Computed properties of TlCrO2Cl2 (Pmm2)

The starting structure is a calculated one from the Open Quantum Materials Database.

Method
Structure relaxed by r2SCAN+rVV10 in our DFT code. Also run on that structure: the hybrid HSE06 (VASP) and LDA+U (VASP; U = 3.7 eV on Cr d). Relaxed separately: rVV10 (our DFT code).

Computing times, on virtual CPUs of a shared AMD EPYC server
Method | k-points | One run
r2SCAN+rVV10 (our DFT code) | 8×7×3 | 59 s on 1 CPU
r2SCAN+rVV10 (VASP) | 8×7×3 | not given
rVV10 (our DFT code) | 8×7×3 | 45 s on 1 CPU
LDA+U (VASP) | 8×7×3 | not given
r2SCAN (VASP) | 8×7×3 | not given
HSE06 (VASP) | 4×4×2 | not given
One run is the wall time to compute the 6-atom cell from scratch, at fixed geometry with those k-points, plus any analysis of its bands, orbitals and charges, which differs between methods.

Spin-orbit coupling is left out of the properties listed below, though the crystal holds Tl. Bulk TlCrO2Cl2 was computed with parallel spins. At its relaxed geometry under rVV10, the lower of two antiparallel starts ends within 15 meV per magnetic atom, so the true order is left open.

Structure
The crystal is orthorhombic (Pmm2). Its primitive cell in POSCAR format:
TlCrO2Cl2
1.0
3.392 0 0
0 3.9512 0
0 0 8.1244
O Cl Cr Tl
2 2 1 1
Direct
0 0.5 0.1053
0.5 0 0.1989
0 0.5 0.4516
0.5 0 0.7621
0.5 0.5 0.2502
0 0 0.9987

Tl has 2 Cl at 2.56 and 4 O at 2.16 to 2.35 Å; Cr has 2 Cl at 2.36 and 4 O at 2.02 to 2.06 Å.

Properties
Property | r2SCAN+rVV10 | HSE06 | rVV10 | LDA+U
Band gap (eV) | 1.17 | 2.60 | 0.04 | 1.21
Formation energy (eV/atom) | −1.399 | n/a | −1.221 | n/a
Spin moment per atom (μB) | 0.50 | 0.50 | 0.50 | 0.50
Volume per atom (Å³) | 18.15 | n/a | 18.62 | n/a
Bulk modulus (GPa) | n/a | n/a | 39 | n/a
Harmonic-mean electron mass (m_e) | 0.513 | n/a | n/a | 0.456

In r2SCAN+rVV10 the valence edge is mainly Cr d and O p.

Stability
At 0 K, rVV10 finds no imaginary vibration at the zone centre.